Relaxed structures: PbTiO3

The crystal structure of PbTiO3 was changed from R3m to Pm-3m, P4mm or Amm2. The composition was held, and the atoms and the lattice relaxed within each structure's symmetry.

PbTiO3 (R3m), relaxed in PBEsol+U (Quantum ESPRESSO):
{"group": "R3m", "cell": {"a": 5.565, "c": 6.89}, "sites": [["O", "9b", 0.0053, 0.5026, 0.9787], ["Pb", "3a", 0, 0, 0.0278], ["Ti", "3a", 0, 0, 0.507]]}

PbTiO3 (Pm-3m), unstable to distortion according to a learned potential, relaxed in PBEsol+U (Quantum ESPRESSO):
{"group": "Pm-3m", "cell": {"a": 3.929}, "sites": [["O", "3d", 0, 0, 0.5], ["Pb", "1b", 0.5, 0.5, 0.5], ["Ti", "1a", 0, 0, 0]]}

PbTiO3 (P4mm), relaxed in PBEsol+U (Quantum ESPRESSO):
{"group": "P4mm", "cell": {"a": 3.907, "c": 4.08}, "sites": [["O", "1a", 0, 0, 0.5462], ["O", "2c", 0, 0.5, 0.0349], ["Pb", "1b", 0.5, 0.5, 0.6409], ["Ti", "1a", 0, 0, 0.1031]]}

PbTiO3 (Amm2), unstable to distortion according to a learned potential, relaxed in PBEsol+U (Quantum ESPRESSO):
{"group": "Amm2", "cell": {"a": 3.916, "b": 5.576, "c": 5.65}, "sites": [["O", "2a", 0, 0, 0.4729], ["O", "4e", 0.5, 0.2453, 0.2281], ["Pb", "2a", 0, 0, 0.0381], ["Ti", "2b", 0.5, 0, 0.5127]]}
